Relaxed structures: LaMn4Al8

Biaxial strain was applied to LaMn4Al8 in the (001) plane. Positive strain is tensile. Indices refer to the conventional cell of the ordered crystal (I4/mmm). The atoms and the rest of the lattice relaxed, so that the only stress is the imposed one.

LaMn4Al8 (I4/mmm), -0.75% biaxial strain in the (001) plane, spin-polarized, relaxed in PBEsol (VASP):
{"group": "I4/mmm", "cell": {"a": 8.773, "c": 5.149}, "sites": [["Al", "8i", 0, 0.3412, 0], ["Al", "8j", 0, 0.2275, 0.5], ["La", "2a", 0, 0, 0], ["Mn", "8f", 0.25, 0.25, 0.25]]}

LaMn4Al8 (I4/mmm), -1.5% biaxial strain in the (001) plane, spin-polarized, relaxed in PBEsol (VASP):
{"group": "I4/mmm", "cell": {"a": 8.707, "c": 5.165}, "sites": [["Al", "8i", 0, 0.3413, 0], ["Al", "8j", 0, 0.2272, 0.5], ["La", "2a", 0, 0, 0], ["Mn", "8f", 0.25, 0.25, 0.25]]}

LaMn4Al8 (I4/mmm), -2.25% biaxial strain in the (001) plane, spin-polarized, relaxed in PBEsol (VASP):
{"group": "I4/mmm", "cell": {"a": 8.641, "c": 5.182}, "sites": [["Al", "8i", 0, 0.3413, 0], ["Al", "8j", 0, 0.2268, 0.5], ["La", "2a", 0, 0, 0], ["Mn", "8f", 0.25, 0.25, 0.25]]}

LaMn4Al8 (I4/mmm), -2.25% biaxial strain in the (001) plane, other dimensions held, spin-polarized, relaxed in PBEsol (VASP):
{"group": "I4/mmm", "cell": {"a": 8.641, "c": 5.135}, "sites": [["Al", "8i", 0, 0.3415, 0], ["Al", "8j", 0, 0.2265, 0.5], ["La", "2a", 0, 0, 0], ["Mn", "8f", 0.25, 0.25, 0.25]]}
